Relaxed structures: Fe3CoNi4

The amount of Cu in Fe3CoNi4 was varied, by putting it in place of one Ni atom (site 3 of 4) in cells of 32 and 8 atoms. In each cell the atoms and the lattice relaxed.

Cu substituting for Ni (site 3 of 4) in Fe3CoNi4 (R3m), 6.25% Cu, spin-polarized, relaxed in PBEsol:
{"group": "R3m", "cell": {"a": 4.911, "c": 48.527}, "sites": [["Co", "3a", 0, 0, 0.8753], ["Co", "9b", 0.1668, 0.3337, 0.2079], ["Cu", "3a", 0, 0, 0.25], ["Fe", "3a", 0, 0, 0.1247], ["Fe", "3a", 0, 0, 0.501], ["Fe", "3a", 0, 0, 0.9998], ["Fe", "9b", 0.0001, 0.5001, 0.1248], ["Fe", "9b", 0.0005, 0.5003, 0.5009], ["Fe", "9b", 0.1668, 0.3337, 0.3332], ["Ni", "3a", 0, 0, 0.3748], ["Ni", "3a", 0, 0, 0.6248], ["Ni", "3a", 0, 0, 0.7502], ["Ni", "9b", 0, 0.5, 0.3748], ["Ni", "9b", 0.0004, 0.5002, 0.2496], ["Ni", "9b", 0.0015, 0.5008, 0.6251], ["Ni", "9b", 0.1667, 0.3334, 0.0835]]}

Cu substituting for Ni (site 3 of 4) in Fe3CoNi4 (R3m), 25% Cu, spin-polarized, relaxed in PBEsol:
8
Lattice="1.2317 2.1334 0 -1.2317 2.1334 0 0 -1.4222 16.2283" pbc="T T T"
Fe 0 0 0.011
Ni 0 1.422 2.027
Ni 0 2.844 4.062
Fe 0 0 6.064
Fe 0 1.422 8.147
Co 0 2.844 10.085
Cu 0 0 12.167
Ni 0 1.422 14.236
